Relaxed structures: SnSSe

Biaxial strain was applied to SnSSe in the (0001) plane. Positive strain is tensile. Indices refer to the conventional cell of the ordered crystal (P-3m1). The atoms and the rest of the lattice relaxed, so that the only stress is the imposed one.

SnSSe (P-3m1), relaxed in PBE+D3(BJ):
{"group": "P-3m1", "cell": {"a": 3.755, "c": 11.812}, "sites": [["S", "2d", "1/3", "2/3", 0.884], ["Se", "2d", "1/3", "2/3", 0.3759], ["Sn", "2c", 0, 0, 0.2391]]}

SnSSe (P-3m1), -0.8% biaxial strain in the (0001) plane, relaxed in PBE+D3(BJ):
{"group": "P-3m1", "cell": {"a": 3.725, "c": 11.904}, "sites": [["S", "2d", "1/3", "2/3", 0.8837], ["Se", "2d", "1/3", "2/3", 0.3759], ["Sn", "2c", 0, 0, 0.2394]]}

SnSSe (P-3m1), -1.6% biaxial strain in the (0001) plane, relaxed in PBE+D3(BJ):
{"group": "P-3m1", "cell": {"a": 3.695, "c": 11.991}, "sites": [["S", "2d", "1/3", "2/3", 0.8834], ["Se", "2d", "1/3", "2/3", 0.376], ["Sn", "2c", 0, 0, 0.2396]]}

SnSSe (P-3m1), -2.4% biaxial strain in the (0001) plane, relaxed in PBE+D3(BJ):
{"group": "P-3m1", "cell": {"a": 3.665, "c": 12.072}, "sites": [["S", "2d", "1/3", "2/3", 0.8832], ["Se", "2d", "1/3", "2/3", 0.3762], ["Sn", "2c", 0, 0, 0.2399]]}

SnSSe (P-3m1), -2.4% biaxial strain in the (0001) plane, other dimensions held, relaxed in PBE+D3(BJ):
{"group": "P-3m1", "cell": {"a": 3.665, "c": 11.813}, "sites": [["S", "2d", "1/3", "2/3", 0.8859], ["Se", "2d", "1/3", "2/3", 0.3784], ["Sn", "2c", 0, 0, 0.2394]]}
